Computed properties of BaCdN2C2S2Cl2 (Pm)

This crystal was derived from BaNCSCl (P21/m) by replacing 50% of the Ba by Pb in an ordered pattern, then replacing Pb by Cd.

How was it computed?
PBEsol: plane-wave DFT (VASP), gave the structure
HSE06@PBE: hybrid DFT (GPAW), at the PBEsol geometry
SevenNet-l3i5: machine-learned potential, relaxed for itself

Computing times, on virtual CPUs of a shared server
Method | k-points | One run
PBEsol (VASP) | 5×6×3 | not given
HSE06@PBE (GPAW) | 3×3×2 | 2.7 min on 4 CPUs
SevenNet-l3i5 | n/a | under 1 s on 1 CPU
One run is the wall time to compute the 10-atom cell from scratch, at fixed geometry with those k-points, plus any analysis of its bands, orbitals and charges, which differs between methods.

The cell's proportions changed by 26% as it relaxed. A machine-learned potential finds that this structure, once disturbed, distorts and gains at least 21 meV per atom. The formation energy's elemental references include diamond-cubic C and the S8 molecule.

Where are the atoms?
The crystal is monoclinic (Pm). Its primitive cell in POSCAR format:
BaCdN2C2S2Cl2
1.0
0 5.6768 0.405
4.1065 0 0
0 -2.1096 -9.6843
C N S Cl Cd Ba
2 2 2 2 1 1
Direct
0.2911 0.25 0.8308
0.6248 0.75 0.1676
0.5 0.25 0.8367
0.4425 0.75 0.2042
0.8697 0.75 0.1162
0.9965 0.25 0.8305
0.8227 0.25 0.4681
0.3704 0.75 0.5652
0.8352 0.75 0.6597
0.2471 0.25 0.3212

What does the calculation predict?
Method | Band gap (eV) | Formation energy (eV/atom) | Volume per atom (Å³) | Bulk modulus (GPa)
PBEsol | 2.48 | −0.611 | 22.23 | n/a
HSE06@PBE | 3.60 | n/a | n/a | n/a
SevenNet-l3i5 | n/a | −0.665 | 25.59 | 10

In PBEsol the gap is nearly direct. GLLB-SC in the program GPAW has no result, as it didn't converge within the allowed steps.

What is known of its stability?
At 0 K, SevenNet-l3i5 finds a vibration that is very soft or unstable.